Relaxed structures: Sb2Se2Te

In Sb2Se2Te, one Sb atom in 26 was replaced by Li, Ni or Au. All runs used one cell of 65 atoms, in which the atoms and the lattice relaxed.

Sb2Se2Te (R-3m), relaxed in r2SCAN+rVV10 (our DFT code):
{"group": "R-3m", "cell": {"a": 4.116, "c": 29.682}, "sites": [["Sb", "6c", 0, 0, 0.4028], ["Se", "6c", 0, 0, 0.2135], ["Te", "3a", 0, 0, 0]]}

Sb2Se2Te (R-3m), relaxed in BEEF-vdW (VASP):
{"group": "R-3m", "cell": {"a": 4.189, "c": 31.552}, "sites": [["Sb", "6c", 0, 0, 0.3999], ["Se", "6c", 0, 0, 0.219], ["Te", "3a", 0, 0, 0]]}

Li substituting for Sb in Sb2Se2Te (R-3m), 1 in 26, relaxed in r2SCAN+rVV10 (our DFT code):
{"group": "R3", "cell": {"a": 14.78, "c": 29.566}, "sites": [["Li", "3a", 0, 0, 0.4955], ["Sb", "3a", 0, 0, 0.6725], ["Sb", "9b", 0.0287, 0.5869, 0.3398], ["Sb", "9b", 0.0308, 0.5919, 0.147], ["Sb", "9b", 0.051, 0.1816, 0.8132], ["Sb", "9b", 0.0529, 0.1799, 0.0061], ["Sb", "9b", 0.1012, 0.3509, 0.3446], ["Sb", "9b", 0.1095, 0.3628, 0.1467], ["Sb", "9b", 0.1793, 0.1276, 0.1466], ["Sb", "9b", 0.18, 0.1299, 0.3395], ["Se", "3a", 0, 0, 0.2888], ["Se", "3a", 0, 0, 0.8629], ["Se", "9b", 0.0255, 0.5872, 0.5304], ["Se", "9b", 0.0299, 0.5902, 0.9569], ["Se", "9b", 0.0511, 0.1793, 0.6226], ["Se", "9b", 0.0527, 0.1794, 0.1969], ["Se", "9b", 0.1005, 0.3556, 0.5312], ["Se", "9b", 0.104, 0.3613, 0.9563], ["Se", "9b", 0.1797, 0.1272, 0.9554], ["Se", "9b", 0.184, 0.1316, 0.5293], ["Te", "3a", 0, 0, 0.0758], ["Te", "9b", 0.0259, 0.5908, 0.7433], ["Te", "9b", 0.0508, 0.1753, 0.4109], ["Te", "9b", 0.1033, 0.3596, 0.7422], ["Te", "9b", 0.1779, 0.1283, 0.7426]]}

Li substituting for Sb in Sb2Se2Te (R-3m), 1 in 26, relaxed in rVV10 (our DFT code):
{"group": "R3", "cell": {"a": 15.164, "c": 29.293}, "sites": [["Li", "3a", 0, 0, 0.5004], ["Sb", "3a", 0, 0, 0.329], ["Sb", "9b", 0.0162, 0.4337, 0.9909], ["Sb", "9b", 0.0307, 0.4435, 0.1847], ["Sb", "9b", 0.0499, 0.8693, 0.6631], ["Sb", "9b", 0.0519, 0.8721, 0.8514], ["Sb", "9b", 0.1067, 0.742, 0.1845], ["Sb", "9b", 0.1091, 0.7473, 0.9952], ["Sb", "9b", 0.1795, 0.0533, 0.9956], ["Sb", "9b", 0.1812, 0.0513, 0.1851], ["Se", "3a", 0, 0, 0.1341], ["Se", "3a", 0, 0, 0.7145], ["Se", "9b", 0.0227, 0.4346, 0.7994], ["Se", "9b", 0.0275, 0.4375, 0.3802], ["Se", "9b", 0.0512, 0.8698, 0.4677], ["Se", "9b", 0.0528, 0.8736, 0.0475], ["Se", "9b", 0.1047, 0.7457, 0.8], ["Se", "9b", 0.1053, 0.7429, 0.3797], ["Se", "9b", 0.1799, 0.0531, 0.8002], ["Se", "9b", 0.1804, 0.0505, 0.38], ["Te", "3a", 0, 0, 0.9244], ["Te", "9b", 0.026, 0.4362, 0.5913], ["Te", "9b", 0.0498, 0.8715, 0.2575], ["Te", "9b", 0.1023, 0.7432, 0.5899], ["Te", "9b", 0.174, 0.0505, 0.5887]]}

Ni substituting for Sb in Sb2Se2Te (R-3m), 1 in 26, spin-polarized, relaxed in r2SCAN+rVV10 (our DFT code):
{"group": "R3", "cell": {"a": 14.777, "c": 29.522}, "sites": [["Ni", "3a", 0, 0, 0.5265], ["Sb", "3a", 0, 0, 0.3236], ["Sb", "9b", 0.0222, 0.4347, 0.9911], ["Sb", "9b", 0.0331, 0.4426, 0.1871], ["Sb", "9b", 0.0507, 0.869, 0.6619], ["Sb", "9b", 0.0521, 0.8723, 0.8504], ["Sb", "9b", 0.1067, 0.7476, 0.9916], ["Sb", "9b", 0.1097, 0.7424, 0.1874], ["Sb", "9b", 0.1779, 0.0524, 0.9923], ["Sb", "9b", 0.1817, 0.0523, 0.1861], ["Se", "3a", 0, 0, 0.1359], ["Se", "3a", 0, 0, 0.7117], ["Se", "9b", 0.0211, 0.4334, 0.8024], ["Se", "9b", 0.0302, 0.4382, 0.3772], ["Se", "9b", 0.0451, 0.8861, 0.4769], ["Se", "9b", 0.0529, 0.8731, 0.0437], ["Se", "9b", 0.102, 0.7419, 0.3772], ["Se", "9b", 0.1046, 0.7483, 0.8016], ["Se", "9b", 0.1796, 0.055, 0.8012], ["Se", "9b", 0.1799, 0.046, 0.3755], ["Te", "3a", 0, 0, 0.9253], ["Te", "9b", 0.0262, 0.4347, 0.5904], ["Te", "9b", 0.0504, 0.8708, 0.2562], ["Te", "9b", 0.1018, 0.742, 0.59], ["Te", "9b", 0.1699, 0.0486, 0.5854]]}

Ni substituting for Sb in Sb2Se2Te (R-3m), 1 in 26, spin-polarized, relaxed in rVV10 (our DFT code) (doubtful):
{"group": "R3", "cell": {"a": 15.129, "c": 29.339}, "sites": [["Ni", "3a", 0, 0, 0.3737], ["Sb", "3a", 0, 0, 0.1706], ["Sb", "9b", 0.0234, 0.4353, 0.8406], ["Sb", "9b", 0.0317, 0.4411, 0.031], ["Sb", "9b", 0.0502, 0.8691, 0.5095], ["Sb", "9b", 0.052, 0.8718, 0.6956], ["Sb", "9b", 0.1057, 0.747, 0.8396], ["Sb", "9b", 0.1087, 0.7428, 0.0309], ["Sb", "9b", 0.1785, 0.0522, 0.8399], ["Sb", "9b", 0.1809, 0.0526, 0.0302], ["Se", "3a", 0, 0, 0.5606], ["Se", "3a", 0, 0, 0.9786], ["Se", "9b", 0.0226, 0.4339, 0.6455], ["Se", "9b", 0.028, 0.4376, 0.2262], ["Se", "9b", 0.0428, 0.8896, 0.3215], ["Se", "9b", 0.0525, 0.8728, 0.8924], ["Se", "9b", 0.1008, 0.7443, 0.2268], ["Se", "9b", 0.1024, 0.7452, 0.6448], ["Se", "9b", 0.1792, 0.0464, 0.2246], ["Se", "9b", 0.1801, 0.0539, 0.6448], ["Te", "3a", 0, 0, 0.7703], ["Te", "9b", 0.0258, 0.4339, 0.4359], ["Te", "9b", 0.0514, 0.871, 0.102], ["Te", "9b", 0.1015, 0.7423, 0.4361], ["Te", "9b", 0.1659, 0.0469, 0.4309]]}

Ni substituting for Sb in Sb2Se2Te (R-3m), 1 in 26, spin-polarized, relaxed in BEEF-vdW (VASP) (doubtful):
{"group": "R3", "cell": {"a": 15.072, "c": 31.673}, "sites": [["Ni", "3a", 0, 0, 0.4692], ["Sb", "3a", 0, 0, 0.6795], ["Sb", "9b", 0.019, 0.586, 0.3473], ["Sb", "9b", 0.0355, 0.5921, 0.1425], ["Sb", "9b", 0.0506, 0.1757, 0.011], ["Sb", "9b", 0.0552, 0.1818, 0.8094], ["Sb", "9b", 0.1015, 0.3568, 0.3429], ["Sb", "9b", 0.1086, 0.3718, 0.1449], ["Sb", "9b", 0.1793, 0.1253, 0.1496], ["Sb", "9b", 0.1828, 0.1287, 0.3374], ["Se", "3a", 0, 0, 0.2911], ["Se", "3a", 0, 0, 0.8567], ["Se", "9b", 0.0196, 0.5776, 0.5268], ["Se", "9b", 0.0314, 0.5994, 0.9611], ["Se", "9b", 0.0373, 0.1743, 0.6311], ["Se", "9b", 0.0564, 0.1776, 0.1947], ["Se", "9b", 0.1006, 0.3494, 0.5247], ["Se", "9b", 0.1014, 0.366, 0.9602], ["Se", "9b", 0.1533, 0.1082, 0.5169], ["Se", "9b", 0.1802, 0.1291, 0.963], ["Te", "3a", 0, 0, 0.0712], ["Te", "9b", 0.0275, 0.5908, 0.7413], ["Te", "9b", 0.0494, 0.1655, 0.4187], ["Te", "9b", 0.0985, 0.3583, 0.7414], ["Te", "9b", 0.1808, 0.1315, 0.7459]]}

Au substituting for Sb in Sb2Se2Te (R-3m), 1 in 26, relaxed in r2SCAN+rVV10 (our DFT code):
{"group": "R3", "cell": {"a": 14.786, "c": 29.467}, "sites": [["Au", "3a", 0, 0, 0.4733], ["Sb", "3a", 0, 0, 0.6753], ["Sb", "9b", 0.0265, 0.5863, 0.3406], ["Sb", "9b", 0.0285, 0.591, 0.1486], ["Sb", "9b", 0.0508, 0.18, 0.8135], ["Sb", "9b", 0.0528, 0.1802, 0.0071], ["Sb", "9b", 0.1024, 0.3542, 0.3415], ["Sb", "9b", 0.1071, 0.3607, 0.1479], ["Sb", "9b", 0.1789, 0.1293, 0.34], ["Sb", "9b", 0.1805, 0.1285, 0.1463], ["Se", "3a", 0, 0, 0.2885], ["Se", "3a", 0, 0, 0.864], ["Se", "9b", 0.0242, 0.587, 0.9558], ["Se", "9b", 0.0253, 0.5903, 0.5316], ["Se", "9b", 0.0504, 0.1804, 0.6232], ["Se", "9b", 0.0528, 0.1811, 0.1976], ["Se", "9b", 0.102, 0.3585, 0.5318], ["Se", "9b", 0.1035, 0.3596, 0.9562], ["Se", "9b", 0.1717, 0.1237, 0.5278], ["Se", "9b", 0.1795, 0.1276, 0.9561], ["Te", "3a", 0, 0, 0.077], ["Te", "9b", 0.0251, 0.5899, 0.7439], ["Te", "9b", 0.0494, 0.1746, 0.4111], ["Te", "9b", 0.1023, 0.3592, 0.7434], ["Te", "9b", 0.1798, 0.128, 0.7433]]}

Au substituting for Sb in Sb2Se2Te (R-3m), 1 in 26, relaxed in rVV10 (our DFT code):
{"group": "R3", "cell": {"a": 15.167, "c": 29.224}, "sites": [["Au", "3a", 0, 0, 0.5242], ["Sb", "3a", 0, 0, 0.3265], ["Sb", "9b", 0.0216, 0.4362, 0.9946], ["Sb", "9b", 0.0272, 0.4399, 0.1836], ["Sb", "9b", 0.0499, 0.8706, 0.662], ["Sb", "9b", 0.0525, 0.8719, 0.8517], ["Sb", "9b", 0.1041, 0.7426, 0.1829], ["Sb", "9b", 0.1065, 0.747, 0.9945], ["Sb", "9b", 0.1799, 0.051, 0.1846], ["Sb", "9b", 0.1801, 0.0527, 0.9946], ["Se", "3a", 0, 0, 0.1329], ["Se", "3a", 0, 0, 0.7142], ["Se", "9b", 0.0252, 0.4353, 0.7988], ["Se", "9b", 0.0261, 0.4371, 0.3802], ["Se", "9b", 0.0479, 0.8766, 0.4688], ["Se", "9b", 0.0522, 0.8727, 0.0467], ["Se", "9b", 0.1022, 0.7434, 0.7988], ["Se", "9b", 0.1024, 0.7462, 0.381], ["Se", "9b", 0.18, 0.0499, 0.3798], ["Se", "9b", 0.1805, 0.0525, 0.7994], ["Te", "3a", 0, 0, 0.9229], ["Te", "9b", 0.0258, 0.4354, 0.5899], ["Te", "9b", 0.052, 0.8719, 0.2567], ["Te", "9b", 0.1018, 0.7433, 0.5895], ["Te", "9b", 0.1735, 0.0489, 0.5883]]}

Au substituting for Sb in Sb2Se2Te (R-3m), 1 in 26, relaxed in BEEF-vdW (VASP):
{"group": "R3", "cell": {"a": 15.125, "c": 31.598}, "sites": [["Au", "3a", 0, 0, 0.4677], ["Sb", "3a", 0, 0, 0.6814], ["Sb", "9b", 0.0202, 0.5852, 0.3487], ["Sb", "9b", 0.0343, 0.5917, 0.1485], ["Sb", "9b", 0.056, 0.1837, 0.0089], ["Sb", "9b", 0.0626, 0.1774, 0.8083], ["Sb", "9b", 0.0968, 0.3529, 0.3363], ["Sb", "9b", 0.1041, 0.3634, 0.1515], ["Sb", "9b", 0.1721, 0.1322, 0.3432], ["Sb", "9b", 0.1832, 0.1287, 0.1393], ["Se", "3a", 0, 0, 0.2941], ["Se", "3a", 0, 0, 0.8571], ["Se", "9b", 0.0261, 0.5803, 0.9601], ["Se", "9b", 0.0292, 0.6005, 0.5246], ["Se", "9b", 0.0443, 0.1836, 0.1909], ["Se", "9b", 0.0456, 0.1759, 0.6313], ["Se", "9b", 0.0941, 0.3485, 0.9586], ["Se", "9b", 0.1007, 0.3461, 0.5286], ["Se", "9b", 0.1722, 0.1199, 0.5248], ["Se", "9b", 0.1827, 0.1369, 0.9633], ["Te", "3a", 0, 0, 0.0801], ["Te", "9b", 0.0242, 0.5859, 0.7406], ["Te", "9b", 0.0484, 0.1702, 0.4078], ["Te", "9b", 0.1056, 0.3583, 0.7444], ["Te", "9b", 0.1818, 0.1275, 0.7471]]}
